Relaxed structures: Mo4Se3Te5

In Mo4Se3Te5, one Mo atom in 12 (site 1 of 4) was replaced by In or Sb. All runs used one cell of 36 atoms, in which the atoms and the lattice relaxed.

Mo4Se3Te5 (P3m1), relaxed in rev-vdW-DF2 (VASP):
{"group": "P3m1", "cell": {"a": 3.447, "c": 27.362}, "sites": [["Mo", "1a", 0, 0, 0.126], ["Mo", "1a", 0, 0, 0.6188], ["Mo", "1b", "1/3", "2/3", 0.3871], ["Mo", "1b", "1/3", "2/3", 0.865], ["Se", "1a", 0, 0, 0.4461], ["Se", "1a", 0, 0, 0.806], ["Se", "1b", "1/3", "2/3", 0.5598], ["Te", "1a", 0, 0, 0.3191], ["Te", "1a", 0, 0, 0.933], ["Te", "1b", "1/3", "2/3", 0.0585], ["Te", "1b", "1/3", "2/3", 0.1937], ["Te", "1b", "1/3", "2/3", 0.6868]]}

Mo4Se3Te5 (P3m1), relaxed in LDA (CP2K):
{"group": "P3m1", "cell": {"a": 3.421, "c": 26.98}, "sites": [["Mo", "1a", 0, 0, 0.3819], ["Mo", "1a", 0, 0, 0.8738], ["Mo", "1b", "1/3", "2/3", 0.136], ["Mo", "1b", "1/3", "2/3", 0.6116], ["Se", "1a", 0, 0, 0.1949], ["Se", "1a", 0, 0, 0.5527], ["Se", "1b", "1/3", "2/3", 0.4407], ["Te", "1a", 0, 0, 0.0676], ["Te", "1a", 0, 0, 0.6799], ["Te", "1b", "1/3", "2/3", 0.3134], ["Te", "1b", "1/3", "2/3", 0.8059], ["Te", "1b", "1/3", "2/3", 0.9417]]}

In substituting for Mo (site 1 of 4) in Mo4Se3Te5 (P3m1), 1 in 12, relaxed in rev-vdW-DF2 (VASP):
{"group": "P31m", "cell": {"a": 6.031, "c": 27.372}, "sites": [["In", "1a", 0, 0, 0.1474], ["Mo", "1a", 0, 0, 0.6118], ["Mo", "2b", "1/3", "2/3", 0.1341], ["Mo", "2b", "1/3", "2/3", 0.6118], ["Mo", "3c", 0, 0.3325, 0.3833], ["Mo", "3c", 0, 0.3332, 0.8714], ["Se", "1a", 0, 0, 0.4417], ["Se", "2b", "1/3", "2/3", 0.4416], ["Se", "3c", 0, 0.3334, 0.5533], ["Se", "3c", 0, 0.3787, 0.1977], ["Te", "1a", 0, 0, 0.3152], ["Te", "1a", 0, 0, 0.8044], ["Te", "1a", 0, 0, 0.9387], ["Te", "2b", "1/3", "2/3", 0.3159], ["Te", "2b", "1/3", "2/3", 0.8044], ["Te", "2b", "1/3", "2/3", 0.9385], ["Te", "3c", 0, 0.3333, 0.6793], ["Te", "3c", 0, 0.347, 0.0642]]}

In substituting for Mo (site 1 of 4) in Mo4Se3Te5 (P3m1), 1 in 12, relaxed in LDA (CP2K):
{"group": "P31m", "cell": {"a": 5.979, "c": 26.997}, "sites": [["In", "1a", 0, 0, 0.1493], ["Mo", "1a", 0, 0, 0.6104], ["Mo", "2b", "1/3", "2/3", 0.1352], ["Mo", "2b", "1/3", "2/3", 0.6104], ["Mo", "3c", 0, 0.3326, 0.3838], ["Mo", "3c", 0, 0.3334, 0.8712], ["Se", "1a", 0, 0, 0.442], ["Se", "2b", "1/3", "2/3", 0.4419], ["Se", "3c", 0, 0.3333, 0.5521], ["Se", "3c", 0, 0.3791, 0.1987], ["Te", "1a", 0, 0, 0.3153], ["Te", "1a", 0, 0, 0.8039], ["Te", "1a", 0, 0, 0.9387], ["Te", "2b", "1/3", "2/3", 0.3159], ["Te", "2b", "1/3", "2/3", 0.8039], ["Te", "2b", "1/3", "2/3", 0.9386], ["Te", "3c", 0, 0.3333, 0.6784], ["Te", "3c", 0, 0.3442, 0.0653]]}

Sb substituting for Mo (site 1 of 4) in Mo4Se3Te5 (P3m1), 1 in 12, relaxed in rev-vdW-DF2 (VASP):
{"group": "P31m", "cell": {"a": 6.065, "c": 27.146}, "sites": [["Mo", "1a", 0, 0, 0.6118], ["Mo", "2b", "1/3", "2/3", 0.1354], ["Mo", "2b", "1/3", "2/3", 0.6118], ["Mo", "3c", 0, 0.3329, 0.3822], ["Mo", "3c", 0, 0.3329, 0.8729], ["Sb", "1a", 0, 0, 0.1403], ["Se", "1a", 0, 0, 0.4408], ["Se", "2b", "1/3", "2/3", 0.4408], ["Se", "3c", 0, 0.3333, 0.5532], ["Se", "3c", 0, 0.3736, 0.1975], ["Te", "1a", 0, 0, 0.3139], ["Te", "1a", 0, 0, 0.8055], ["Te", "1a", 0, 0, 0.9405], ["Te", "2b", "1/3", "2/3", 0.3145], ["Te", "2b", "1/3", "2/3", 0.8056], ["Te", "2b", "1/3", "2/3", 0.9401], ["Te", "3c", 0, 0.3334, 0.6797], ["Te", "3c", 0, 0.3614, 0.0648]]}

Sb substituting for Mo (site 1 of 4) in Mo4Se3Te5 (P3m1), 1 in 12, relaxed in LDA (CP2K):
{"group": "P31m", "cell": {"a": 6.017, "c": 26.759}, "sites": [["Mo", "1a", 0, 0, 0.6106], ["Mo", "2b", "1/3", "2/3", 0.1365], ["Mo", "2b", "1/3", "2/3", 0.6106], ["Mo", "3c", 0, 0.333, 0.3825], ["Mo", "3c", 0, 0.333, 0.8728], ["Sb", "1a", 0, 0, 0.1415], ["Se", "1a", 0, 0, 0.441], ["Se", "2b", "1/3", "2/3", 0.441], ["Se", "3c", 0, 0.3334, 0.5521], ["Se", "3c", 0, 0.374, 0.1984], ["Te", "1a", 0, 0, 0.3138], ["Te", "1a", 0, 0, 0.8052], ["Te", "1a", 0, 0, 0.9408], ["Te", "2b", "1/3", "2/3", 0.3144], ["Te", "2b", "1/3", "2/3", 0.8053], ["Te", "2b", "1/3", "2/3", 0.9404], ["Te", "3c", 0, 0.3333, 0.6789], ["Te", "3c", 0, 0.36, 0.0655]]}
